Trigonal MgSiAs2 from first principles

The starting structure is that of AlN (P6_3mc), with N replaced by As and Al replaced by equal parts of Mg and Si in one ordered arrangement.

VASP relaxed the cell in PBEsol, with PBE PAW potentials (Mg, Si, As), a 370 eV cutoff, Gaussian smearing of 0.1 eV. A copy was also relaxed with the machine-learned potential PET-OMat-S.

Computing times, on virtual CPUs of a shared server
Method | k-points | One run
PBEsol (VASP) | 11×11×6 | 39 s on 1 CPU
PET-OMat-S | n/a | under 1 s on 1 CPU
One run is the wall time to compute the 4-atom cell from scratch, at fixed geometry with those k-points, plus any analysis of its bands, orbitals and charges, which differs between methods.

The density of states is a broadened average over interpolated bands, and can be 20% or more from the value at the Fermi level itself. The Fermi velocity is from interpolated bands, which at times puts it 10 to 20% too low.

The crystal is trigonal (P3m1). Its primitive cell in POSCAR format:
MgSiAs2
1.0
4.0202 0 0
-2.0101 3.4816 0
0 0 6.8351
Mg Si As
1 1 2
Direct
0 0 0.4899
0.6667 0.3333 0.0278
0 0 0.8841
0.6667 0.3333 0.3581

Property | PBEsol | PET-OMat-S
Formation energy (eV/atom) | −0.109 | −0.144
Volume per atom (Å³) | 23.92 | 24.70
Bulk modulus (GPa) | 54 | 49
Density of states at E_F (states/eV per atom) | 0.26 | n/a
Shear modulus (GPa) | 11 | 16
Debye temperature from elasticity (K) | 206 | 251
Highest phonon at Γ (cm⁻¹) | 423 | 403
Mean Fermi velocity (10⁵ m/s) | 3.0 | n/a

It has no band gap in PBEsol, and the states at the Fermi level are mainly As p.

A sample of this composition has been made, with a cell that fits I-42d (quoted by Wikipedia (n.d.)).

At 0 K, PBEsol finds no imaginary vibration at the zone centre.